Crystal record: Ta2Nb4Mo5W (I4/mmm)

Ta2Nb4Mo5W was derived from TaNb2Mo3 (P4/mmm) by replacing 16.7% of the Mo by W in an ordered pattern.

Method
We optimised the atoms and lattice with plane-wave r2SCAN, keeping the symmetry. For comparison we relaxed it with PBEsol and the machine-learned potential PET-OMAD-S.

Computing times, on virtual CPUs of a shared AMD EPYC server
Method | k-points | One run
r2SCAN | 7×7×7 | 86 s on 1 CPU
PBEsol | 7×7×7 | 58 s on 1 CPU
r2SCAN+SOC | 7×7×7 | 2 min on 2 CPUs
PET-OMAD-S | n/a | under 1 s on 1 CPU
One run is the wall time to compute the 12-atom cell from scratch, at fixed geometry with those k-points, plus any analysis of its bands, orbitals and charges, which differs between methods.

The density of states is a broadened average over interpolated bands, and can be 20% or more from the value at the Fermi level itself.

Properties
Property | r2SCAN | PBEsol | PET-OMAD-S
Formation energy (eV/atom) | −0.141 | −0.139 | −0.115
Volume per atom (Å³) | 16.68 | 16.33 | 16.34
Bulk modulus (GPa) | n/a | 241 | 209
Density of states within 0.4 eV of E_F (states/eV per atom) | 0.72 | 0.71 | n/a
Shear modulus (GPa) | n/a | 88 | 57
Debye temperature from elasticity (K) | n/a | 359 | 290

It has no band gap in r2SCAN, and the states at the Fermi level are mainly Mo d and Nb d.

Stability
At 0 K, r2SCAN finds no imaginary vibration at the zone centre.

Structure
The crystal is tetragonal (I4/mmm). Its primitive cell in extended XYZ format, in Å:
12
Lattice="-3.2166 3.2166 0 -3.2166 -3.2166 0 3.2166 0 9.672" pbc="T T T"
Nb 0 0 3.217
Nb -3.217 0 3.217
Nb 0 0 6.455
Nb -3.217 0 6.455
W -1.608 -1.608 4.836
Mo -1.608 1.608 4.836
Mo -1.608 -1.608 1.62
Mo -1.608 1.608 1.607
Mo -1.608 -1.608 8.052
Mo -1.608 1.608 8.065
Ta 0 0 0
Ta -3.217 0 0